Relaxed structures: Ni5Ge

Films of Ni5Ge were cut with (010) or (100) faces. Each has the bulk's composition, and bare surfaces. The in-plane lattice was held at the bulk's, and all atoms relaxed.

Ni5Ge (Cmmm), spin-polarized, relaxed in r2SCAN:
{"group": "Cmmm", "cell": {"a": 3.556, "b": 10.437, "c": 3.517}, "sites": [["Ge", "2c", 0, 0.5, 0.5], ["Ni", "2a", 0, 0, 0], ["Ni", "4i", 0, 0.3316, 0], ["Ni", "4j", 0, 0.1662, 0.5]]}

The (010) surface of Ni5Ge (Cmmm), 10.4 Å film, spin-polarized, relaxed in r2SCAN:
12
Lattice="3.5178 0 0 0 3.5557 0 0 0 21.6669" pbc="T T F"
Ni 0 0 6.57
Ni 1.759 1.778 6.556
Ge 1.759 0 8.215
Ni 0 1.778 8.231
Ni 0 0 9.974
Ni 1.759 1.778 9.962
Ni 1.759 0 11.705
Ni 0 1.778 11.693
Ni 0 0 13.436
Ge 1.759 1.778 13.452
Ni 1.759 0 15.111
Ni 0 1.778 15.097

The (100) surface of Ni5Ge (Cmmm), 10.6 Å film, spin-polarized, relaxed in r2SCAN:
36
Lattice="10.4351 0 0 0 3.5178 0 0 0 21.8666" pbc="T T F"
Ge 0 1.759 6.445
Ni 1.642 0 6.557
Ni 5.218 0 6.584
Ni 8.793 0 6.557
Ni 3.434 1.759 6.576
Ni 7.001 1.759 6.576
Ge 5.218 1.759 8.218
Ni 0 0 8.335
Ni 3.41 0 8.251
Ni 7.026 0 8.251
Ni 1.704 1.759 8.281
Ni 8.731 1.759 8.281
Ni 5.218 0 9.979
Ni 3.481 1.759 10.031
Ni 6.954 1.759 10.031
Ni 1.75 0 10.068
Ni 8.685 0 10.068
Ge 0 1.759 10.082
Ni 3.468 0 11.799
Ni 6.967 0 11.799
Ni 1.736 1.759 11.835
Ge 5.218 1.759 11.784
Ni 8.699 1.759 11.835
Ni 0 0 11.888
Ni 5.218 0 13.532
Ni 1.808 0 13.616
Ni 8.627 0 13.616
Ge 0 1.759 13.648
Ni 3.514 1.759 13.586
Ni 6.921 1.759 13.586
Ni 0 0 15.283
Ni 3.575 0 15.309
Ni 6.86 0 15.309
Ni 1.784 1.759 15.29
Ni 8.652 1.759 15.29
Ge 5.218 1.759 15.422

The (100) surface of Ni5Ge (Cmmm), 10.6 Å film, spin-polarized, relaxed in PBEsol:
36
Lattice="10.3616 0 0 0 3.5078 0 0 0 21.8666" pbc="T T F"
Ge 0 1.754 6.453
Ni 1.641 0 6.559
Ni 5.181 0 6.588
Ni 8.72 0 6.559
Ni 3.424 1.754 6.587
Ni 6.938 1.754 6.587
Ge 5.181 1.754 8.235
Ni 0 0 8.333
Ni 3.386 0 8.263
Ni 6.976 0 8.263
Ni 1.697 1.754 8.277
Ni 8.664 1.754 8.277
Ni 5.181 0 9.991
Ni 3.451 1.754 10.031
Ni 6.911 1.754 10.031
Ni 1.735 0 10.07
Ni 8.627 0 10.07
Ge 0 1.754 10.085
Ni 3.446 0 11.796
Ni 6.916 0 11.796
Ni 1.73 1.754 11.836
Ge 5.181 1.754 11.782
Ni 8.632 1.754 11.836
Ni 0 0 11.875
Ni 5.181 0 13.533
Ni 1.795 0 13.604
Ni 8.567 0 13.604
Ge 0 1.754 13.631
Ni 3.483 1.754 13.59
Ni 6.878 1.754 13.59
Ni 0 0 15.278
Ni 3.54 0 15.308
Ni 6.822 0 15.308
Ni 1.757 1.754 15.28
Ni 8.605 1.754 15.28
Ge 5.181 1.754 15.413
